Ca2MoSeO8 (I-4)

Ca2MoSeO8 was derived from CaMoO4 (I41/a) by replacing 50% of the Mo by Se in an ordered pattern.

Method
The geometry is from r2SCAN (VASP, 520 eV cutoff) under symmetry constraints. Single-point runs followed with the hybrid HSE06 (VASP). Values from PBEsol (VASP) follow a separate relaxation.

Computing times, on virtual CPUs of a shared Intel Xeon server
Method | k-points | One run
r2SCAN (VASP) | 5×5×5 | not given
PBEsol (VASP) | 5×5×5 | not given
TASK (GPAW) | 5×5×5 | 6 min on 4 CPUs
TASK (GPAW, second run) | 5×5×5 | 6.3 min on 4 CPUs
PBE0 (VASP) | 3×3×3 | not given
HSE06 (VASP) | 3×3×3 | not given
HSE06+BSE (VASP) | 5×5×5 | not given
One run is the wall time to compute the 12-atom cell from scratch, at fixed geometry with those k-points, plus any analysis of its bands, orbitals and charges, which differs between methods. The time of a method with +BSE in its name includes its semilocal bands and screening, but not the run whose gap it borrows.

The thermal expansion is from quasi-harmonic theory to first order, for the perfect crystal. Against 74 measured crystals, r2SCAN's mean coefficient was typically 10% off, and one time in ten 30% or more. PBEsol's was no worse, at 9% and 21%. The phonons were computed in supercells, with k-meshes of their own.

Structure
The crystal is tetragonal (I-4). Its primitive cell in POSCAR format:
Ca2MoSeO8
1.0
0 -5.1574 0
-5.1574 0 0
2.5787 -2.5787 -5.746
O Ca Se Mo
8 2 1 1
Direct
0.5555 0.0252 0.3408
0.1615 0.7225 0.163
0.4405 0.1615 0.837
0.3156 0.5555 0.6592
0.1038 0.3156 0.3408
0.6755 0.4405 0.163
0.7225 0.6755 0.837
0.0252 0.1038 0.6592
0.75 0.75 0.5
0 0 0
0.25 0.25 0.5
0.5 0.5 0

Properties
Method | Band gap (eV) | Formation energy (eV/atom) | Volume per atom (Å³) | Mean linear thermal expansion coefficient at 300 K (10⁻⁶/K)
r2SCAN | 4.20 | −2.321 | 12.74 | 12.1
HSE06 | 5.35 | n/a | n/a | n/a
PBEsol | 3.77 | −2.190 | 12.55 | 13.1

In r2SCAN the gap is nearly direct; the valence edge is mainly O p; the conduction edge is mainly Mo d. Excitons were added by the Bethe-Salpeter equation (HSE06+BSE, in VASP), on PBEsol bands moved rigidly to the gap of HSE06. In tests, such excitons' binding energies lay up to 35% above those of published calculations. The ions are held still. In a polar crystal their screening weakens the real binding, at times severalfold if it is well under 1 eV. The equation's k-mesh and limited bands can put its refractive index 5% off, or 10% near the absorption edge. HSE06's gap is often 1 to 3 eV too narrow in a wide-gap crystal, and about 1 eV in a thin film, which puts the excitons too low by as much, and an index up to 15% too high. In HSE06+BSE, the lowest direct exciton's binding energy is 1.97 eV, the lowest bright exciton's energy is 4.13 eV and the mean refractive index at 589 nm is 2.00. The binding energy counts from the smallest direct gap, and that exciton is dark or weak.

Stability
At 0 K, r2SCAN finds no imaginary vibration at the zone centre.